Relaxed structures: Sc8As4S3

The amount of In in Sc8As4S3 was varied, by putting it in place of one Sc atom (next to 3 As and 2 S) in cells of 30 and 15 atoms. In each cell the atoms and the lattice relaxed.

Sc8As4S3 (C2/m), relaxed in PBEsol:
{"group": "C2/m", "cell": {"a": 10.52, "b": 10.527, "c": 7.422, "beta": 134.76}, "sites": [["As", "2a", 0, 0, 0], ["As", "2d", 0, 0.5, 0.5], ["As", "4e", 0.25, 0.25, 0], ["S", "2c", 0, 0, 0.5], ["S", "4f", 0.25, 0.25, 0.5], ["Sc", "4g", 0, 0.2499, 0], ["Sc", "4h", 0, 0.2488, 0.5], ["Sc", "4i", 0.2462, 0, 0.4972], ["Sc", "4i", 0.2482, 0, 0.9949]]}

In substituting for Sc (next to 3 As and 2 S) in Sc8As4S3 (C2/m), 6.25% In, relaxed in r2SCAN:
30
Lattice="-0.0478 -5.3133 -5.4045 -0.0478 5.3133 -5.4045 10.687 0 0.0301" pbc="T T T"
As 2.595 -0.062 -8.094
Sc 10.609 -0.044 -8.097
Sc 2.617 2.585 -8.096
Sc 7.917 2.594 -8.06
S 10.613 2.609 -8.071
Sc 5.303 -0.06 -7.969
S 7.972 -0.058 -8.046
Sc -0.048 -2.692 -5.404
As 2.612 -2.718 -5.406
Sc 5.296 -2.733 -5.389
As 7.979 -2.718 -5.372
Sc 2.663 -0.039 -5.391
As 5.296 -0.05 -5.389
Sc 7.928 -0.039 -5.387
Sc -0.048 2.616 -5.404
As 2.704 2.6 -5.408
As 7.888 2.6 -5.371
In 5.296 4.396 -5.389
Sc 2.536 5.242 -5.432
As -0.048 5.27 -5.404
Sc 8.056 5.242 -5.347
S 5.314 -2.768 -2.801
Sc 5.288 -0.06 -2.809
S 2.619 -0.058 -2.732
As 7.996 -0.062 -2.685
Sc -0.018 -0.044 -2.682
S -0.021 2.609 -2.708
Sc 2.675 2.594 -2.719
Sc 7.975 2.585 -2.682
S 5.325 2.546 -2.574

In substituting for Sc (next to 3 As and 2 S) in Sc8As4S3 (C2/m), 6.25% In, relaxed in PBEsol:
30
Lattice="-0.0451 -5.2574 -5.3326 -0.0451 5.2574 -5.3326 10.5103 0 0.0259" pbc="T T T"
S 5.182 2.535 -8.079
As 2.565 -0.058 -7.997
S 7.831 -0.055 -7.954
Sc 10.425 -0.038 -7.998
Sc 2.562 2.575 -8.005
Sc 7.805 2.56 -7.97
S 10.44 2.589 -7.964
Sc 5.226 -0.05 -7.872
Sc 2.522 5.199 -5.368
Sc -0.045 -2.655 -5.333
As 2.579 -2.684 -5.336
Sc 5.21 -2.654 -5.32
As 7.841 -2.684 -5.303
Sc 2.593 -0.041 -5.312
As 5.21 0.017 -5.32
Sc 7.827 -0.041 -5.327
Sc -0.045 2.595 -5.333
As 2.7 2.572 -5.337
As 7.72 2.572 -5.302
In 5.21 4.071 -5.32
As -0.045 5.219 -5.333
Sc 7.898 5.199 -5.271
Sc 5.194 -0.05 -2.767
S 2.589 -0.055 -2.685
S -0.02 2.589 -2.675
Sc 2.615 2.56 -2.669
As 7.855 -0.058 -2.642
Sc -0.005 -0.038 -2.641
S 5.238 2.535 -2.56
Sc 7.858 2.575 -2.634

In substituting for Sc (next to 3 As and 2 S) in Sc8As4S3 (C2/m), 12.5% In, relaxed in r2SCAN:
15
Lattice="5.2509 0 -5.4471 -5.3244 -5.3032 -0.0407 -5.3244 5.3032 -0.0407" pbc="T T T"
As 2.465 -2.75 -5.464
Sc 2.689 -0.095 -5.437
Sc -5.389 -0.112 -2.913
S -0.042 2.495 -2.897
Sc -2.699 -2.768 -2.764
As -2.699 -0.12 -2.764
Sc -2.699 2.517 -2.764
S -2.699 5.194 -2.764
Sc -0.009 -0.112 -2.615
S -5.356 2.495 -2.631
As -7.862 -2.75 -0.065
Sc -8.087 -0.095 -0.091
In -5.324 -1.053 -0.041
Sc -5.324 2.547 -0.041
As -5.324 5.215 -0.041

In substituting for Sc (next to 3 As and 2 S) in Sc8As4S3 (C2/m), 12.5% In, relaxed in PBEsol:
15
Lattice="5.1759 0 -5.3735 -5.241 -5.2509 -0.0331 -5.241 5.2509 -0.0331" pbc="T T T"
As 2.417 -2.726 -5.386
Sc 2.633 -0.094 -5.355
Sc -5.307 -0.098 -2.86
S -0.036 2.488 -2.833
Sc -2.653 -2.748 -2.72
As -2.653 -0.115 -2.72
Sc -2.653 2.51 -2.72
S -2.653 5.144 -2.72
Sc 0.001 -0.098 -2.579
S -5.27 2.488 -2.607
As -7.724 -2.726 -0.053
Sc -7.939 -0.094 -0.084
In -5.241 -1.196 -0.033
Sc -5.241 2.552 -0.033
As -5.241 5.217 -0.033
